Crystal record: Mg4TlSb (R-3m)

This crystal was modelled from Mg4InSb (R-3m; itself made from Mg2Sn by substitution) by replacing In by Tl.

The geometry is from PBEsol (VASP, 450 eV cutoff) under symmetry constraints. Values from the machine-learned potential PET-OMAD-S follow a separate relaxation.

Computing times, on virtual CPUs of a shared server
Method | k-points | One run
PBEsol (VASP) | 9×9×9 | 78 s on 1 CPU
r2SCAN (VASP) | 9×9×9 | 9.2 min on 2 CPUs
PET-OMAD-S | n/a | under 1 s on 1 CPU
One run is the wall time to compute the 6-atom cell from scratch, at fixed geometry with those k-points, plus any analysis of its bands, orbitals and charges, which differs between methods.

The density of states is a broadened average over interpolated bands, and can be 20% or more from the value at the Fermi level itself.

data_Mg4TlSb
_symmetry_space_group_name_H-M 'R-3m'
_symmetry_Int_Tables_number 166
_cell_length_a 4.771
_cell_length_b 4.771
_cell_length_c 23.552
_cell_angle_alpha 90
_cell_angle_beta 90
_cell_angle_gamma 120
loop_
_atom_site_label
_atom_site_fract_x
_atom_site_fract_y
_atom_site_fract_z
Mg1 0 0 0.3818
Mg2 0 0 0.1316
Tl1 0 0 0.5
Sb1 0 0 0

Method | Formation energy (eV/atom) | Volume per atom (Å³) | Bulk modulus (GPa) | Density of states at E_F (states/eV per atom)
PBEsol | −0.163 | 25.79 | n/a | 0.23
PET-OMAD-S | −0.187 | 25.67 | 42 | n/a

It has no band gap in PBEsol.

At 0 K, PET-OMAD-S finds no imaginary vibration in a supercell of 48 atoms.